Computed properties of ZrRuAg2 (P4/mmm)

This crystal was derived from ZrRuAu2 (P4/mmm) by replacing Au by Ag.

Our DFT code relaxed the cell in r2SCAN, with our DFT code's soft PAW datasets, plane waves to 500 eV, Gaussian smearing of 0.1 eV. A copy was also relaxed with PBEsol (our DFT code).

Computing times, on virtual CPUs of a shared AMD EPYC server
Method | k-points | One run
r2SCAN (our DFT code) | 9×9×8 | 34 s on 1 CPU
PBEsol (our DFT code) | 9×9×8 | 21 s on 1 CPU
OFR2 (VASP) | 9×9×8 | not given
r2SCAN+SOC (our DFT code) | 9×9×8 | 67 s on 1 CPU
HSE06 (our DFT code) | 7×7×7 | 50 s on 2 CPUs
PBEsol+DMFT (w2dynamics) | 14×14×12 | not given
One run is the wall time to compute the 4-atom cell from scratch, at fixed geometry with those k-points, plus any analysis of its bands, orbitals and charges, which differs between methods. DMFT's k-points and times are for primitive cells, which can have fewer atoms, and one run covers its bands and all the iterations of its loop.

The plasma energy is the unscreened one, from the bands' slopes on the Fermi surface, which was sampled on a fine grid of its own, and not on the k-mesh. It is not the plasmon's energy, which is shifted by transitions between bands. Among metals that have been measured, Drude fits to optical data mostly come within 10% of such values for simple and noble metals. They are up to about 40% lower for transition metals and their compounds, and lower still for strongly correlated ones. The mean over directions is a root mean square. The resistivity is only the part that phonons cause in a perfect, ordered crystal, by the Boltzmann equation with harmonic phonons and no thermal expansion. In tests, half of 74 compounds measured 1.1 to 2 times r2SCAN's value, or 1.2 to 2.1 times PBEsol's, in part from their defects. A quarter measured more, carbides often several times as much, and a few about a third less than was computed. The mean over directions is the inverse of the mean conductivity, and is near a polycrystal's value.

The crystal is tetragonal (P4/mmm). Its primitive cell in extended XYZ format, in Å:
4
Lattice="3.8307 0 0 0 3.8307 0 0 0 4.6031" pbc="T T T"
Zr 0 0 0
Ru 1.915 1.915 0
Ag 0 1.915 2.302
Ag 1.915 0 2.302

Property | r2SCAN | PBEsol
Formation energy (eV/atom) | −0.119 | −0.139
Volume per atom (Å³) | 16.89 | 16.45
Resistivity from phonons at 300 K (mean over directions), in μΩ cm | 15.4 | 13.2
Drude plasma energy (mean over directions), in eV | 2.51 | 2.53

It has no band gap in r2SCAN. It has none in HSE06 either. Dynamical mean-field theory (PBEsol+DMFT in w2dynamics; U = 4.7 eV and J = 0.62 eV on Ru d) describes the paramagnet at 600 K. Such results depend on U and J. The paramagnet is a Fermi liquid. It has a mass enhancement of 1.0 and no large unscreened d moment.

At 0 K, r2SCAN finds no imaginary vibration in a supercell of 108 atoms.